MoSn2S3Se3 (P3m1)

MoSn2S3Se3 was modelled from TiSn2S3Se3 (P3m1; itself made from SnS2 by substitution) by replacing Ti by Mo.

How was it computed?
We optimised the atoms and lattice with plane-wave rev-vdW-DF2 in VASP, keeping the symmetry.

Computing times, on virtual CPUs of a shared server
Method | k-points | One run
rev-vdW-DF2 (VASP) | 10×10×2 | 3.9 min on 16 CPUs
LAK (VASP) | 10×10×2 | 40 min on 1 CPU
HSE06 (VASP) | 5×5×1 | 4.9 min on 12 CPUs
One run is the wall time to compute the 9-atom cell from scratch, at fixed geometry with those k-points, plus any analysis of its bands, orbitals and charges, which differs between methods.

A machine-learned potential finds that this structure, once disturbed, distorts and gains at least 57 meV per atom. The density of states is a broadened average over interpolated bands, and can be 20% or more from the value at the Fermi level itself. The orbitals' densities at the program's own Fermi level add up to more than the rev-vdW-DF2 density of states. Two such values in three are over 10% too low, and some by half. The formation energy's elemental references include the S8 molecule.

What does the calculation predict?
Property | rev-vdW-DF2
Formation energy (eV/atom) | −0.402
Volume per atom (Å³) | 22.57
Density of states at E_F (states/eV per atom) | 0.21

It has no band gap in rev-vdW-DF2.

Where are the atoms?
The crystal is trigonal (P3m1). Its primitive cell in extended XYZ format, in Å:
9
Lattice="3.619 0 0 -1.8095 3.1342 0 0 0 17.9064" pbc="T T T"
S 0 2.089 1.569
S 0 2.089 13.517
S 1.81 1.045 16.456
Mo 0 0 5.898
Se 1.81 1.045 4.354
Se 0 2.089 7.446
Se 1.81 1.045 10.326
Sn 0 0 0.055
Sn 0 0 12.004